Relaxed structures: Au9In3Bi2Sb

Hydrostatic pressure was applied to Au9In3Bi2Sb. The atoms and the lattice relaxed at each pressure.

Au9In3Bi2Sb (R3), at 2 GPa, relaxed in r2SCAN (VASP):
{"group": "R3", "cell": {"a": 8.008, "c": 18.136}, "sites": [["Au", "3a", 0, 0, 0.2624], ["Au", "3a", 0, 0, 0.6012], ["Au", "3a", 0, 0, 0.9406], ["Au", "9b", 0.0034, 0.3448, 0.9916], ["Au", "9b", 0.0142, 0.669, 0.7337], ["Bi", "3a", 0, 0, 0.4382], ["Bi", "3a", 0, 0, 0.7743], ["In", "9b", 0.0042, 0.6693, 0.5663], ["Sb", "3a", 0, 0, 0.1089]]}

Au9In3Bi2Sb (R3), at 2 GPa, relaxed in PBEsol (VASP):
{"group": "R3", "cell": {"a": 7.902, "c": 18.046}, "sites": [["Au", "3a", 0, 0, 0.2659], ["Au", "3a", 0, 0, 0.6041], ["Au", "3a", 0, 0, 0.9443], ["Au", "9b", 0.003, 0.345, 0.9943], ["Au", "9b", 0.0145, 0.6692, 0.7287], ["Bi", "3a", 0, 0, 0.44], ["Bi", "3a", 0, 0, 0.7765], ["In", "9b", 0.0045, 0.6693, 0.563], ["Sb", "3a", 0, 0, 0.1109]]}

Au9In3Bi2Sb (R3), at 4 GPa, relaxed in r2SCAN (VASP):
{"group": "R3", "cell": {"a": 7.96, "c": 17.965}, "sites": [["Au", "3a", 0, 0, 0.2632], ["Au", "3a", 0, 0, 0.602], ["Au", "3a", 0, 0, 0.9416], ["Au", "9b", 0.0033, 0.3448, 0.9919], ["Au", "9b", 0.0142, 0.6693, 0.7329], ["Bi", "3a", 0, 0, 0.439], ["Bi", "3a", 0, 0, 0.7756], ["In", "9b", 0.0042, 0.6694, 0.565], ["Sb", "3a", 0, 0, 0.1094]]}

Au9In3Bi2Sb (R3), at 4 GPa, relaxed in PBEsol (VASP):
{"group": "R3", "cell": {"a": 7.861, "c": 17.892}, "sites": [["Au", "3a", 0, 0, 0.2663], ["Au", "3a", 0, 0, 0.6046], ["Au", "3a", 0, 0, 0.9446], ["Au", "9b", 0.003, 0.3447, 0.9943], ["Au", "9b", 0.0143, 0.6694, 0.7285], ["Bi", "3a", 0, 0, 0.4408], ["Bi", "3a", 0, 0, 0.7774], ["In", "9b", 0.0043, 0.6693, 0.5622], ["Sb", "3a", 0, 0, 0.1114]]}

Au9In3Bi2Sb (R3), at 8 GPa, relaxed in r2SCAN (VASP) (doubtful):
{"group": "R3", "cell": {"a": 7.877, "c": 17.701}, "sites": [["Au", "3a", 0, 0, 0.2643], ["Au", "3a", 0, 0, 0.6032], ["Au", "3a", 0, 0, 0.943], ["Au", "9b", 0.0033, 0.3446, 0.9923], ["Au", "9b", 0.014, 0.6696, 0.7316], ["Bi", "3a", 0, 0, 0.4403], ["Bi", "3a", 0, 0, 0.7775], ["In", "9b", 0.0042, 0.6695, 0.5632], ["Sb", "3a", 0, 0, 0.1103]]}

Au9In3Bi2Sb (R3), at 8 GPa, relaxed in PBEsol (VASP):
{"group": "R3", "cell": {"a": 7.791, "c": 17.629}, "sites": [["Au", "3a", 0, 0, 0.267], ["Au", "3a", 0, 0, 0.6055], ["Au", "3a", 0, 0, 0.9452], ["Au", "9b", 0.0031, 0.3442, 0.9942], ["Au", "9b", 0.0139, 0.6695, 0.7281], ["Bi", "3a", 0, 0, 0.4419], ["Bi", "3a", 0, 0, 0.7788], ["In", "9b", 0.0041, 0.6693, 0.5609], ["Sb", "3a", 0, 0, 0.1121]]}
